Crystal record: Cs2KNaAu2As2 (Pm)

Cs2KNaAu2As2 was built from K3NaAu2As2 (Pm) by replacing 66.7% of the K by Cs in an ordered pattern.

We optimised the atoms and lattice with plane-wave HSE06 in VASP, keeping the symmetry. For comparison we relaxed it with r2SCAN (VASP) and the machine-learned potential SevenNet-l3i5.

Computing times, on virtual CPUs of a shared Intel Xeon server
Method | k-points | One run
HSE06 (VASP) | 3×3×3 | 5.9 min on 8 CPUs
r2SCAN (VASP) | 5×5×5 | 5.8 min on 1 CPU
MGGAC (VASP) | 5×5×5 | 2.7 min on 2 CPUs
PBE0 (VASP) | 3×3×3 | 2.1 min on 12 CPUs
SevenNet-l3i5 | n/a | under 1 s on 1 CPU
One run is the wall time to compute the 8-atom cell from scratch, at fixed geometry with those k-points, plus any analysis of its bands, orbitals and charges, which differs between methods. Semilocal runs correct the energies, forces and stresses of HSE06 (VASP) for a coarse k-mesh, and a single run's time leaves them out.

A machine-learned potential finds that this structure, once disturbed, distorts and gains at least 32 meV per atom. The HSE06 k-mesh is coarse, which can put its gap about 0.05 eV off.

Property | HSE06 | r2SCAN | SevenNet-l3i5
Band gap (eV) | 1.45 | 1.26 | n/a
Formation energy (eV/atom) | −0.499 | −0.565 | −0.488
Volume per atom (Å³) | 34.30 | 33.42 | 35.10
Harmonic-mean electron mass (m_e) | n/a | 0.510 | n/a
Harmonic-mean hole mass (m_e) | n/a | 1.42 | n/a

In HSE06 the gap is indirect. PBE0 typically makes a semiconductor's gap 0.5 eV too wide. The hybrid PBE0 in the program VASP disagrees on the band gap, giving 2.06 eV.

At 0 K, SevenNet-l3i5 finds almost no stiffness against one strain.

data_Cs2KNaAu2As2
_symmetry_space_group_name_H-M 'Pm'
_symmetry_Int_Tables_number 6
_cell_length_a 6.177
_cell_length_b 6.567
_cell_length_c 6.949
_cell_angle_alpha 90
_cell_angle_beta 103.29
_cell_angle_gamma 90
loop_
_atom_site_label
_atom_site_fract_x
_atom_site_fract_y
_atom_site_fract_z
Na1 0.3652 0.5 0.3773
K1 0.0187 0 0.0321
Cs1 0.3404 0 0.6484
Cs2 0.6314 0.5 0.9529
As1 0.5646 0 0.2102
As2 0.0511 0.5 0.6464
Au1 0.8006 0.2472 0.4413